Relaxed structures: Al2C

In Al2C, every Al atom was replaced by Zn, Ga or In. Each began in the structure of Al2C, and the atoms and the lattice relaxed within its symmetry.

Al2C (P63/mmc), relaxed in PBEsol+D3(BJ) (GPAW):
{"group": "P6_3/mmc", "cell": {"a": 3.092, "c": 9.287}, "sites": [["Al", "4f", "1/3", "2/3", 0.1106], ["C", "2a", 0, 0, 0]]}

Al2C (P63/mmc), relaxed in TM (VASP):
{"group": "P6_3/mmc", "cell": {"a": 3.097, "c": 9.313}, "sites": [["Al", "4f", "1/3", "2/3", 0.1101], ["C", "2a", 0, 0, 0]]}

Al2C (P63/mmc), relaxed in HISS (our DFT code):
{"group": "P6_3/mmc", "cell": {"a": 3.101, "c": 9.3}, "sites": [["Al", "4f", "1/3", "2/3", 0.1094], ["C", "2a", 0, 0, 0]]}

Al2C (P63/mmc), relaxed in LDA (CP2K):
{"group": "P6_3/mmc", "cell": {"a": 3.076, "c": 9.228}, "sites": [["Al", "4f", "1/3", "2/3", 0.1099], ["C", "2a", 0, 0, 0]]}

Zn2C (P63/mmc), unstable to distortion according to a learned potential, relaxed in PBEsol+D3(BJ) (GPAW):
{"group": "P6_3/mmc", "cell": {"a": 3.322, "c": 8.33}, "sites": [["C", "2a", 0, 0, 0], ["Zn", "4f", "1/3", "2/3", 0.1019]]}

Zn2C (P63/mmc), unstable to distortion according to a learned potential, relaxed in r2SCAN+SOC (our DFT code):
{"group": "P6_3/mmc", "cell": {"a": 3.372, "c": 8.494}, "sites": [["C", "2a", 0, 0, 0], ["Zn", "4f", "1/3", "2/3", 0.0995]]}

Zn2C (P63/mmc), unstable to distortion according to a learned potential, relaxed in TM (VASP):
{"group": "P6_3/mmc", "cell": {"a": 3.347, "c": 8.454}, "sites": [["C", "2a", 0, 0, 0], ["Zn", "4f", "1/3", "2/3", 0.1016]]}

Zn2C (P63/mmc), unstable to distortion according to a learned potential, relaxed in HISS (our DFT code):
{"group": "P6_3/mmc", "cell": {"a": 3.407, "c": 8.948}, "sites": [["C", "2a", 0, 0, 0], ["Zn", "4f", "1/3", "2/3", 0.0874]]}

Zn2C (P63/mmc), unstable to distortion according to a learned potential, relaxed in HSE06 (our DFT code):
{"group": "P6_3/mmc", "cell": {"a": 3.42, "c": 8.846}, "sites": [["C", "2a", 0, 0, 0], ["Zn", "4f", "1/3", "2/3", 0.0909]]}

Zn2C (P63/mmc), unstable to distortion according to a learned potential, relaxed in LDA (CP2K):
{"group": "P6_3/mmc", "cell": {"a": 3.33, "c": 8.327}, "sites": [["C", "2a", 0, 0, 0], ["Zn", "4f", "1/3", "2/3", 0.1007]]}

Ga2C (P63/mmc), relaxed in PBEsol+D3(BJ) (GPAW):
{"group": "P6_3/mmc", "cell": {"a": 3.209, "c": 9.139}, "sites": [["C", "2a", 0, 0, 0], ["Ga", "4f", "1/3", "2/3", 0.1158]]}

Ga2C (P63/mmc), relaxed in r2SCAN+SOC (our DFT code):
{"group": "P6_3/mmc", "cell": {"a": 3.22, "c": 9.13}, "sites": [["C", "2a", 0, 0, 0], ["Ga", "4f", "1/3", "2/3", 0.1149]]}

Ga2C (P63/mmc), relaxed in TM (VASP):
{"group": "P6_3/mmc", "cell": {"a": 3.196, "c": 9.118}, "sites": [["C", "2a", 0, 0, 0], ["Ga", "4f", "1/3", "2/3", 0.1152]]}

Ga2C (P63/mmc), relaxed in HISS (our DFT code):
{"group": "P6_3/mmc", "cell": {"a": 3.193, "c": 9.096}, "sites": [["C", "2a", 0, 0, 0], ["Ga", "4f", "1/3", "2/3", 0.1144]]}

Ga2C (P63/mmc), relaxed in HSE06 (our DFT code):
{"group": "P6_3/mmc", "cell": {"a": 3.212, "c": 9.181}, "sites": [["C", "2a", 0, 0, 0], ["Ga", "4f", "1/3", "2/3", 0.1146]]}

In2C (P63/mmc), relaxed in r2SCAN (our DFT code):
{"group": "P6_3/mmc", "cell": {"a": 3.534, "c": 10.494}, "sites": [["C", "2a", 0, 0, 0], ["In", "4f", "1/3", "2/3", 0.1149]]}

In2C (P63/mmc), relaxed in PBEsol (our DFT code):
{"group": "P6_3/mmc", "cell": {"a": 3.512, "c": 10.437}, "sites": [["C", "2a", 0, 0, 0], ["In", "4f", "1/3", "2/3", 0.1152]]}

In2C (P63/mmc), relaxed in PBEsol+D3(BJ) (GPAW):
{"group": "P6_3/mmc", "cell": {"a": 3.467, "c": 10.328}, "sites": [["C", "2a", 0, 0, 0], ["In", "4f", "1/3", "2/3", 0.1161]]}

In2C (P63/mmc), relaxed in r2SCAN+SOC (our DFT code):
{"group": "P6_3/mmc", "cell": {"a": 3.533, "c": 10.488}, "sites": [["C", "2a", 0, 0, 0], ["In", "4f", "1/3", "2/3", 0.1149]]}

In2C (P63/mmc), relaxed in TM (VASP):
{"group": "P6_3/mmc", "cell": {"a": 3.499, "c": 10.47}, "sites": [["C", "2a", 0, 0, 0], ["In", "4f", "1/3", "2/3", 0.1155]]}

In2C (P63/mmc), relaxed in HISS (our DFT code):
{"group": "P6_3/mmc", "cell": {"a": 3.497, "c": 10.389}, "sites": [["C", "2a", 0, 0, 0], ["In", "4f", "1/3", "2/3", 0.1146]]}

In2C (P63/mmc), relaxed in HSE06 (our DFT code):
{"group": "P6_3/mmc", "cell": {"a": 3.518, "c": 10.473}, "sites": [["C", "2a", 0, 0, 0], ["In", "4f", "1/3", "2/3", 0.1148]]}

Zn2C (P63/mmc), held on the lattice of Al2C, relaxed in r2SCAN (our DFT code):
{"group": "P6_3/mmc", "cell": {"a": 3.121, "c": 9.332}, "sites": [["C", "2a", 0, 0, 0], ["Zn", "4f", "1/3", "2/3", 0.1115]]}

Zn2C (P63/mmc), held on the lattice of Al2C, relaxed in PBEsol (our DFT code):
{"group": "P6_3/mmc", "cell": {"a": 3.11, "c": 9.351}, "sites": [["C", "2a", 0, 0, 0], ["Zn", "4f", "1/3", "2/3", 0.1119]]}

Zn2C (P63/mmc), held on the lattice of Al2C, relaxed in PBEsol+D3(BJ) (GPAW):
{"group": "P6_3/mmc", "cell": {"a": 3.093, "c": 9.287}, "sites": [["C", "2a", 0, 0, 0], ["Zn", "4f", "1/3", "2/3", 0.1135]]}

Zn2C (P63/mmc), held on the lattice of Al2C, relaxed in r2SCAN+SOC (our DFT code):
{"group": "P6_3/mmc", "cell": {"a": 3.121, "c": 9.332}, "sites": [["C", "2a", 0, 0, 0], ["Zn", "4f", "1/3", "2/3", 0.1115]]}

Zn2C (P63/mmc), held on the lattice of Al2C, relaxed in HISS (our DFT code):
{"group": "P6_3/mmc", "cell": {"a": 3.101, "c": 9.3}, "sites": [["C", "2a", 0, 0, 0], ["Zn", "4f", "1/3", "2/3", 0.1052]]}

Zn2C (P63/mmc), held on the lattice of Al2C, relaxed in HSE06 (our DFT code):
{"group": "P6_3/mmc", "cell": {"a": 3.112, "c": 9.336}, "sites": [["C", "2a", 0, 0, 0], ["Zn", "4f", "1/3", "2/3", 0.108]]}
